Relaxed structures: Cd3HgTe4

A uniaxial stress strained Cd3HgTe4 along [110]. Positive strain is tensile. The atoms and the rest of the lattice relaxed, so that the only stress is the imposed one.

Cd3HgTe4 (Fmm2), -0.75% uniaxial strain along [110], relaxed in HSE06 (VASP):
{"group": "Fmm2", "cell": {"a": 9.205, "b": 9.279, "c": 13.205}, "sites": [["Cd", "4a", 0, 0, 0.5004], ["Cd", "8b", 0.25, 0.25, 0.2504], ["Hg", "4a", 0, 0, 0.0003], ["Te", "8c", 0, 0.25, 0.6247], ["Te", "8d", 0.2498, 0, 0.3745]]}

Cd3HgTe4 (Fmm2), -0.75% uniaxial strain along [110], relaxed in r2SCAN (VASP):
{"group": "Fmm2", "cell": {"a": 9.207, "b": 9.28, "c": 13.198}, "sites": [["Cd", "4a", 0, 0, 0.5004], ["Cd", "8b", 0.25, 0.25, 0.2504], ["Hg", "4a", 0, 0, 0.0004], ["Te", "8c", 0, 0.2494, 0.6249], ["Te", "8d", 0.2493, 0, 0.3743]]}

Cd3HgTe4 (Fmm2), +0.75% uniaxial strain along [110], relaxed in HSE06 (VASP):
{"group": "Fmm2", "cell": {"a": 9.279, "b": 9.344, "c": 13.076}, "sites": [["Cd", "4a", 0, 0, 0.5004], ["Cd", "8b", 0.25, 0.25, 0.2503], ["Hg", "4a", 0, 0, 0.0003], ["Te", "8c", 0, 0.25, 0.6248], ["Te", "8d", 0.2499, 0, 0.3746]]}

Cd3HgTe4 (Fmm2), +0.75% uniaxial strain along [110], relaxed in PBEsol (VASP) (doubtful: it relaxed to a cell whose proportions differ from the given one's by over 8%):
{"group": "Fmm2", "cell": {"a": 9.19, "b": 9.259, "c": 12.933}, "sites": [["Cd", "4a", 0, 0, 0.5004], ["Cd", "8b", 0.25, 0.25, 0.2504], ["Hg", "4a", 0, 0, 0.0004], ["Te", "8c", 0, 0.2495, 0.6249], ["Te", "8d", 0.2494, 0, 0.3743]]}

Cd3HgTe4 (Fmm2), +0.75% uniaxial strain along [110], relaxed in r2SCAN (VASP):
{"group": "Fmm2", "cell": {"a": 9.282, "b": 9.346, "c": 13.063}, "sites": [["Cd", "4a", 0, 0, 0.5004], ["Cd", "8b", 0.25, 0.25, 0.2503], ["Hg", "4a", 0, 0, 0.0003], ["Te", "8c", 0, 0.2494, 0.625], ["Te", "8d", 0.2493, 0, 0.3743]]}

Cd3HgTe4 (Fmm2), +1.5% uniaxial strain along [110], relaxed in HSE06 (VASP):
{"group": "Fmm2", "cell": {"a": 9.28, "b": 9.413, "c": 13.01}, "sites": [["Cd", "4a", 0, 0, 0.5008], ["Cd", "8b", 0.25, 0.25, 0.2507], ["Hg", "4a", 0, 0, 0.0005], ["Te", "8c", 0, 0.2499, 0.1244], ["Te", "8d", 0.2498, 0, 0.3742]]}

Cd3HgTe4 (Fmm2), +1.5% uniaxial strain along [110], relaxed in PBEsol (VASP) (doubtful: it relaxed to a cell whose proportions differ from the given one's by over 8%):
{"group": "Fmm2", "cell": {"a": 9.19, "b": 9.327, "c": 12.866}, "sites": [["Cd", "4a", 0, 0, 0.5008], ["Cd", "8b", 0.25, 0.25, 0.2508], ["Hg", "4a", 0, 0, 0.0007], ["Te", "8c", 0, 0.2495, 0.6246], ["Te", "8d", 0.2494, 0, 0.3739]]}

Cd3HgTe4 (Fmm2), +1.5% uniaxial strain along [110], relaxed in r2SCAN (VASP):
{"group": "Fmm2", "cell": {"a": 9.283, "b": 9.416, "c": 12.994}, "sites": [["Cd", "4a", 0, 0, 0.5008], ["Cd", "8b", 0.25, 0.25, 0.2507], ["Hg", "4a", 0, 0, 0.0006], ["Te", "8c", 0, 0.2495, 0.6246], ["Te", "8d", 0.2493, 0, 0.3739]]}

Cd3HgTe4 (Fmm2), +1.5% uniaxial strain along [110], other dimensions held, relaxed in HSE06 (VASP):
{"group": "Fmm2", "cell": {"a": 9.275, "b": 9.413, "c": 13.131}, "sites": [["Cd", "4a", 0, 0, 0.5008], ["Cd", "8b", 0.25, 0.25, 0.2507], ["Hg", "4a", 0, 0, 0.0005], ["Te", "8c", 0, 0.2499, 0.1244], ["Te", "8d", 0.2498, 0, 0.3742]]}

Cd3HgTe4 (Fmm2), +1.5% uniaxial strain along [110], other dimensions held, relaxed in PBEsol (VASP) (doubtful: it relaxed to a cell whose proportions differ from the given one's by over 8%):
{"group": "Fmm2", "cell": {"a": 9.183, "b": 9.327, "c": 13.011}, "sites": [["Cd", "4a", 0, 0, 0.5008], ["Cd", "8b", 0.25, 0.25, 0.2508], ["Hg", "4a", 0, 0, 0.0007], ["Te", "8c", 0, 0.2495, 0.6245], ["Te", "8d", 0.2494, 0, 0.3739]]}

Cd3HgTe4 (Fmm2), +1.5% uniaxial strain along [110], other dimensions held, relaxed in r2SCAN (VASP):
{"group": "Fmm2", "cell": {"a": 9.278, "b": 9.416, "c": 13.125}, "sites": [["Cd", "4a", 0, 0, 0.5008], ["Cd", "8b", 0.25, 0.25, 0.2507], ["Hg", "4a", 0, 0, 0.0006], ["Te", "8c", 0, 0.2495, 0.6246], ["Te", "8d", 0.2493, 0, 0.3739]]}
